Relaxed structures: IrRhCo2

A uniaxial stress strained IrRhCo2 along [010]. Positive strain is tensile. Indices refer to the conventional cell of the ordered crystal (Cm). The atoms and the rest of the lattice relaxed, so that the only stress is the imposed one.

IrRhCo2 (Cm), -2% uniaxial strain along [010], spin-polarized, relaxed in PBEsol (GPAW):
{"group": "Cm", "cell": {"a": 8.597, "b": 2.57, "c": 4.427, "beta": 100.41}, "sites": [["Co", "2a", 0.2537, 0, 0.7552], ["Co", "2a", 0.4981, 0.5, 0.9968], ["Ir", "2a", 0.2469, 0.5, 0.2412], ["Rh", "2a", 0.0013, 0.5, 0.5068]]}

IrRhCo2 (Cm), -1% uniaxial strain along [010], spin-polarized, relaxed in PBEsol (GPAW):
{"group": "Cm", "cell": {"a": 8.588, "b": 2.596, "c": 4.413, "beta": 100.63}, "sites": [["Co", "2a", 0.2538, 0, 0.7554], ["Co", "2a", 0.498, 0.5, 0.9966], ["Ir", "2a", 0.2469, 0.5, 0.2415], ["Rh", "2a", 0.0013, 0.5, 0.5065]]}

IrRhCo2 (Cm), +1% uniaxial strain along [010], spin-polarized, relaxed in PBEsol (GPAW):
{"group": "Cm", "cell": {"a": 8.572, "b": 2.649, "c": 4.386, "beta": 101.11}, "sites": [["Co", "2a", 0.254, 0, 0.7558], ["Co", "2a", 0.4977, 0.5, 0.9961], ["Ir", "2a", 0.2468, 0.5, 0.2418], ["Rh", "2a", 0.0014, 0.5, 0.5062]]}

IrRhCo2 (Cm), +2% uniaxial strain along [010], spin-polarized, relaxed in PBEsol (GPAW):
{"group": "Cm", "cell": {"a": 8.564, "b": 2.675, "c": 4.372, "beta": 101.37}, "sites": [["Co", "2a", 0.2542, 0, 0.756], ["Co", "2a", 0.4976, 0.5, 0.9959], ["Ir", "2a", 0.2468, 0.5, 0.242], ["Rh", "2a", 0.0015, 0.5, 0.5061]]}

IrRhCo2 (Cm), +2% uniaxial strain along [010], other dimensions held, spin-polarized, relaxed in PBEsol (GPAW):
{"group": "Cm", "cell": {"a": 8.58, "b": 2.675, "c": 4.4, "beta": 100.86}, "sites": [["Co", "2a", 0.2537, 0, 0.7564], ["Co", "2a", 0.4981, 0.5, 0.9956], ["Ir", "2a", 0.2471, 0.5, 0.2425], ["Rh", "2a", 0.001, 0.5, 0.5055]]}
